Trigonal ZrNb2Mo3Co7 from first principles

This crystal was modelled from TaNb2Mo3Co7 (R3m; itself made from Mo6Co7 by substitution) by replacing Ta by Zr.

PBEsol: plane-wave DFT, gave the structure
SevenNet-l3i5: machine-learned potential, relaxed for itself
r2SCAN: meta-GGA DFT, relaxed for itself

Computing times, on virtual CPUs of a shared Intel Xeon (Granite Rapids) server
Method | k-points | One run
PBEsol | 8×8×8 | 2.2 min on 16 CPUs
r2SCAN | 8×8×8 | 92 s on 16 CPUs
SevenNet-l3i5 | n/a | 1.1 s on 1 CPU
One run is the wall time to compute the 13-atom cell from scratch, at fixed geometry with those k-points, plus any analysis of its bands, orbitals and charges, which differs between methods.

The density of states is a broadened average over interpolated bands, and can be 20% or more from the value at the Fermi level itself. Bulk ZrNb2Mo3Co7 was computed with parallel spins. At its relaxed geometry under PBEsol, one antiparallel start ends within 15 meV per magnetic atom, so the true order is left open.

Property | PBEsol | SevenNet-l3i5 | r2SCAN
Formation energy (eV/atom) | −0.160 | −0.184 | n/a
Spin moment per atom (μB) | 0.06 | n/a | 0.90
Volume per atom (Å³) | 12.94 | 13.42 | n/a
Bulk modulus (GPa) | n/a | 227 | n/a
Density of states within 0.4 eV of E_F (states/eV per atom) | 1.27 | n/a | 0.96

It has no band gap in PBEsol, and the states at the Fermi level are mainly Co d and Mo d.

At 0 K, SevenNet-l3i5 finds no imaginary vibration in a supercell of 52 atoms.

The crystal is trigonal (R3m). Its primitive cell in extended XYZ format, in Å:
13
Lattice="-4.7809 0 0 2.3904 -4.1404 0 2.3904 1.3801 8.5" pbc="T T T"
Co 1.195 -3.45 1.953
Co 1.204 0.695 6.534
Co 0 -2.76 8.497
Co -1.195 -3.45 1.953
Co -1.204 0.695 6.534
Co 0 -1.39 6.534
Co 0 -1.38 1.953
Nb 0 0 4.238
Nb 0 -2.76 4.282
Mo 2.39 -1.38 5.496
Mo -2.39 -1.38 3.049
Mo 2.39 -1.38 8.134
Zr -2.39 -1.38 0.346